Relaxed structures: TaIr

In TaIr, one Ir atom in 12 (site 1 of 2) was replaced by V, Cr or Nb. All runs used one cell of 24 atoms, in which the atoms and the lattice relaxed.

TaIr (Pmma), relaxed in HSE03:
{"group": "Pmma", "cell": {"a": 13.757, "b": 2.857, "c": 4.821}, "sites": [["Ir", "2f", 0.25, 0.5, 0.5453], ["Ir", "4j", 0.0817, 0.5, 0.1785], ["Ta", "2e", 0.25, 0, 0.0591], ["Ta", "4i", 0.0861, 0, 0.6769]]}

V substituting for Ir (site 1 of 2) in TaIr (Pmma), 1 in 12, relaxed in r2SCAN:
{"group": "Amm2", "cell": {"a": 13.731, "b": 5.81, "c": 9.572}, "sites": [["Ir", "2a", 0, 0, 0.5296], ["Ir", "2b", 0.5, 0, 0.4747], ["Ir", "2b", 0.5, 0, 0.9757], ["Ir", "4c", 0.1627, 0, 0.3278], ["Ir", "4c", 0.1667, 0, 0.8388], ["Ir", "4c", 0.3305, 0, 0.1561], ["Ir", "4c", 0.3314, 0, 0.6582], ["Ta", "4d", 0, 0.2413, 0.8007], ["Ta", "4e", 0.5, 0.2498, 0.219], ["Ta", "8f", 0.1668, 0.2456, 0.5829], ["Ta", "8f", 0.3369, 0.248, 0.4057], ["V", "2a", 0, 0, 0.0644]]}

V substituting for Ir (site 1 of 2) in TaIr (Pmma), 1 in 12, relaxed in PBEsol:
{"group": "Amm2", "cell": {"a": 13.683, "b": 5.763, "c": 9.541}, "sites": [["Ir", "2a", 0, 0, 0.5281], ["Ir", "2b", 0.5, 0, 0.4764], ["Ir", "2b", 0.5, 0, 0.9772], ["Ir", "4c", 0.1637, 0, 0.3289], ["Ir", "4c", 0.1672, 0, 0.8379], ["Ir", "4c", 0.331, 0, 0.1572], ["Ir", "4c", 0.3316, 0, 0.6586], ["Ta", "4d", 0, 0.2416, 0.7966], ["Ta", "4e", 0.5, 0.2499, 0.2217], ["Ta", "8f", 0.1668, 0.2459, 0.5824], ["Ta", "8f", 0.3366, 0.2483, 0.407], ["V", "2a", 0, 0, 0.0586]]}

V substituting for Ir (site 1 of 2) in TaIr (Pmma), 1 in 12, relaxed in r2SCAN+SOC:
{"group": "Amm2", "cell": {"a": 13.725, "b": 5.812, "c": 9.57}, "sites": [["Ir", "2a", 0, 0, 0.5301], ["Ir", "2b", 0.5, 0, 0.4748], ["Ir", "2b", 0.5, 0, 0.9759], ["Ir", "4c", 0.1623, 0, 0.3272], ["Ir", "4c", 0.1667, 0, 0.8389], ["Ir", "4c", 0.3307, 0, 0.1563], ["Ir", "4c", 0.3313, 0, 0.658], ["Ta", "4d", 0, 0.2413, 0.8009], ["Ta", "4e", 0.5, 0.25, 0.2193], ["Ta", "8f", 0.1667, 0.2456, 0.5827], ["Ta", "8f", 0.3369, 0.2481, 0.4058], ["V", "2a", 0, 0, 0.064]]}

V substituting for Ir (site 1 of 2) in TaIr (Pmma), 1 in 12, relaxed in HSE06:
{"group": "Amm2", "cell": {"a": 13.646, "b": 5.827, "c": 9.558}, "sites": [["Ir", "2a", 0, 0, 0.5291], ["Ir", "2b", 0.5, 0, 0.4754], ["Ir", "2b", 0.5, 0, 0.977], ["Ir", "4c", 0.1617, 0, 0.326], ["Ir", "4c", 0.1661, 0, 0.8382], ["Ir", "4c", 0.3296, 0, 0.1555], ["Ir", "4c", 0.331, 0, 0.6586], ["Ta", "4d", 0, 0.2413, 0.8036], ["Ta", "4e", 0.5, 0.25, 0.2182], ["Ta", "8f", 0.1663, 0.2457, 0.5822], ["Ta", "8f", 0.3378, 0.2475, 0.4051], ["V", "2a", 0, 0, 0.069]]}

V substituting for Ir (site 1 of 2) in TaIr (Pmma), 1 in 12, relaxed in HSE03:
{"group": "Amm2", "cell": {"a": 13.67, "b": 5.821, "c": 9.562}, "sites": [["Ir", "2a", 0, 0, 0.5292], ["Ir", "2b", 0.5, 0, 0.475], ["Ir", "2b", 0.5, 0, 0.9764], ["Ir", "4c", 0.1621, 0, 0.3265], ["Ir", "4c", 0.1664, 0, 0.8384], ["Ir", "4c", 0.3299, 0, 0.1556], ["Ir", "4c", 0.3311, 0, 0.6584], ["Ta", "4d", 0, 0.2413, 0.8029], ["Ta", "4e", 0.5, 0.2499, 0.2181], ["Ta", "8f", 0.1662, 0.2457, 0.5825], ["Ta", "8f", 0.3375, 0.2476, 0.4053], ["V", "2a", 0, 0, 0.0682]]}

Cr substituting for Ir (site 1 of 2) in TaIr (Pmma), 1 in 12, relaxed in r2SCAN:
{"group": "Amm2", "cell": {"a": 13.69, "b": 5.806, "c": 9.571}, "sites": [["Cr", "2a", 0, 0, 0.0642], ["Ir", "2a", 0, 0, 0.5294], ["Ir", "2b", 0.5, 0, 0.4754], ["Ir", "2b", 0.5, 0, 0.9767], ["Ir", "4c", 0.1631, 0, 0.3284], ["Ir", "4c", 0.1661, 0, 0.8388], ["Ir", "4c", 0.3299, 0, 0.1568], ["Ir", "4c", 0.3303, 0, 0.6582], ["Ta", "4d", 0, 0.2428, 0.7984], ["Ta", "4e", 0.5, 0.2499, 0.7198], ["Ta", "8f", 0.165, 0.247, 0.5819], ["Ta", "8f", 0.3369, 0.2482, 0.4064]]}

Cr substituting for Ir (site 1 of 2) in TaIr (Pmma), 1 in 12, relaxed in PBEsol:
{"group": "Amm2", "cell": {"a": 13.645, "b": 5.753, "c": 9.547}, "sites": [["Cr", "2a", 0, 0, 0.0554], ["Ir", "2a", 0, 0, 0.5271], ["Ir", "2b", 0.5, 0, 0.477], ["Ir", "2b", 0.5, 0, 0.9779], ["Ir", "4c", 0.1648, 0, 0.3306], ["Ir", "4c", 0.1667, 0, 0.8378], ["Ir", "4c", 0.3304, 0, 0.1581], ["Ir", "4c", 0.3306, 0, 0.6587], ["Ta", "4d", 0, 0.2437, 0.7934], ["Ta", "4e", 0.5, 0.2498, 0.7223], ["Ta", "8f", 0.1645, 0.2477, 0.582], ["Ta", "8f", 0.3364, 0.2486, 0.4082]]}

Cr substituting for Ir (site 1 of 2) in TaIr (Pmma), 1 in 12, relaxed in r2SCAN+SOC:
{"group": "Amm2", "cell": {"a": 13.685, "b": 5.808, "c": 9.569}, "sites": [["Cr", "2a", 0, 0, 0.064], ["Ir", "2a", 0, 0, 0.5295], ["Ir", "2b", 0.5, 0, 0.4755], ["Ir", "2b", 0.5, 0, 0.9767], ["Ir", "4c", 0.1627, 0, 0.3278], ["Ir", "4c", 0.1661, 0, 0.839], ["Ir", "4c", 0.3301, 0, 0.658], ["Ir", "4c", 0.3302, 0, 0.1572], ["Ta", "4d", 0, 0.2426, 0.7986], ["Ta", "4e", 0.5, 0.2499, 0.7199], ["Ta", "8f", 0.1649, 0.2469, 0.5818], ["Ta", "8f", 0.3369, 0.2482, 0.4066]]}

Cr substituting for Ir (site 1 of 2) in TaIr (Pmma), 1 in 12, relaxed in HSE06:
{"group": "Amm2", "cell": {"a": 13.614, "b": 5.824, "c": 9.555}, "sites": [["Cr", "2a", 0, 0, 0.0694], ["Ir", "2a", 0, 0, 0.5303], ["Ir", "2b", 0.5, 0, 0.4764], ["Ir", "2b", 0.5, 0, 0.9786], ["Ir", "4c", 0.1611, 0, 0.3254], ["Ir", "4c", 0.1656, 0, 0.8391], ["Ir", "4c", 0.329, 0, 0.1565], ["Ir", "4c", 0.3297, 0, 0.6583], ["Ta", "4d", 0, 0.2422, 0.8014], ["Ta", "4e", 0.5, 0.2497, 0.7196], ["Ta", "8f", 0.1655, 0.2464, 0.5807], ["Ta", "8f", 0.3381, 0.2477, 0.4055]]}

Cr substituting for Ir (site 1 of 2) in TaIr (Pmma), 1 in 12, relaxed in HSE03:
{"group": "Amm2", "cell": {"a": 13.636, "b": 5.819, "c": 9.558}, "sites": [["Cr", "2a", 0, 0, 0.0685], ["Ir", "2a", 0, 0, 0.5303], ["Ir", "2b", 0.5, 0, 0.4759], ["Ir", "2b", 0.5, 0, 0.9778], ["Ir", "4c", 0.1617, 0, 0.3262], ["Ir", "4c", 0.1659, 0, 0.839], ["Ir", "4c", 0.3293, 0, 0.1564], ["Ir", "4c", 0.3299, 0, 0.6582], ["Ta", "4d", 0, 0.2422, 0.801], ["Ta", "4e", 0.5, 0.2499, 0.7193], ["Ta", "8f", 0.1652, 0.2466, 0.5811], ["Ta", "8f", 0.3376, 0.2478, 0.4057]]}

Nb substituting for Ir (site 1 of 2) in TaIr (Pmma), 1 in 12, relaxed in r2SCAN:
{"group": "Amm2", "cell": {"a": 13.773, "b": 5.842, "c": 9.59}, "sites": [["Ir", "2a", 0, 0, 0.5292], ["Ir", "2b", 0.5, 0, 0.4749], ["Ir", "2b", 0.5, 0, 0.9761], ["Ir", "4c", 0.1629, 0, 0.3273], ["Ir", "4c", 0.1679, 0, 0.8379], ["Ir", "4c", 0.3316, 0, 0.156], ["Ir", "4c", 0.3329, 0, 0.6583], ["Nb", "2a", 0, 0, 0.0634], ["Ta", "4d", 0, 0.2406, 0.8024], ["Ta", "4e", 0.5, 0.2496, 0.2194], ["Ta", "8f", 0.1705, 0.2433, 0.5836], ["Ta", "8f", 0.3378, 0.2481, 0.4049]]}

Nb substituting for Ir (site 1 of 2) in TaIr (Pmma), 1 in 12, relaxed in PBEsol:
{"group": "Amm2", "cell": {"a": 13.725, "b": 5.794, "c": 9.557}, "sites": [["Ir", "2a", 0, 0, 0.528], ["Ir", "2b", 0.5, 0, 0.4762], ["Ir", "2b", 0.5, 0, 0.9774], ["Ir", "4c", 0.1635, 0, 0.328], ["Ir", "4c", 0.1685, 0, 0.8374], ["Ir", "4c", 0.332, 0, 0.1568], ["Ir", "4c", 0.3331, 0, 0.6584], ["Nb", "2a", 0, 0, 0.0595], ["Ta", "4d", 0, 0.2405, 0.7988], ["Ta", "4e", 0.5, 0.2496, 0.2218], ["Ta", "8f", 0.1705, 0.2434, 0.5832], ["Ta", "8f", 0.3374, 0.2484, 0.4059]]}

Nb substituting for Ir (site 1 of 2) in TaIr (Pmma), 1 in 12, relaxed in r2SCAN+SOC:
{"group": "Amm2", "cell": {"a": 13.767, "b": 5.844, "c": 9.587}, "sites": [["Ir", "2a", 0, 0, 0.5298], ["Ir", "2b", 0.5, 0, 0.4749], ["Ir", "2b", 0.5, 0, 0.9761], ["Ir", "4c", 0.1625, 0, 0.3267], ["Ir", "4c", 0.168, 0, 0.8381], ["Ir", "4c", 0.3318, 0, 0.1562], ["Ir", "4c", 0.3328, 0, 0.6579], ["Nb", "2a", 0, 0, 0.0633], ["Ta", "4d", 0, 0.2405, 0.8027], ["Ta", "4e", 0.5, 0.2497, 0.2195], ["Ta", "8f", 0.1705, 0.2432, 0.5835], ["Ta", "8f", 0.3378, 0.2482, 0.4049]]}

Nb substituting for Ir (site 1 of 2) in TaIr (Pmma), 1 in 12, relaxed in HSE06:
{"group": "Amm2", "cell": {"a": 13.688, "b": 5.856, "c": 9.577}, "sites": [["Ir", "2a", 0, 0, 0.5282], ["Ir", "2b", 0.5, 0, 0.4758], ["Ir", "2b", 0.5, 0, 0.9774], ["Ir", "4c", 0.1622, 0, 0.3259], ["Ir", "4c", 0.1668, 0, 0.8368], ["Ir", "4c", 0.3307, 0, 0.1557], ["Ir", "4c", 0.3325, 0, 0.659], ["Nb", "2a", 0, 0, 0.0663], ["Ta", "4d", 0, 0.2411, 0.805], ["Ta", "4e", 0.5, 0.2498, 0.2187], ["Ta", "8f", 0.1703, 0.2434, 0.5829], ["Ta", "8f", 0.3388, 0.2479, 0.4047]]}

Nb substituting for Ir (site 1 of 2) in TaIr (Pmma), 1 in 12, relaxed in HSE03:
{"group": "Amm2", "cell": {"a": 13.715, "b": 5.85, "c": 9.58}, "sites": [["Ir", "2a", 0, 0, 0.5283], ["Ir", "2b", 0.5, 0, 0.4755], ["Ir", "2b", 0.5, 0, 0.9769], ["Ir", "4c", 0.1625, 0, 0.3263], ["Ir", "4c", 0.1673, 0, 0.8372], ["Ir", "4c", 0.331, 0, 0.1558], ["Ir", "4c", 0.3326, 0, 0.6588], ["Nb", "2a", 0, 0, 0.0655], ["Ta", "4d", 0, 0.2409, 0.8042], ["Ta", "4e", 0.5, 0.2497, 0.2186], ["Ta", "8f", 0.1703, 0.2433, 0.5832], ["Ta", "8f", 0.3384, 0.248, 0.4048]]}
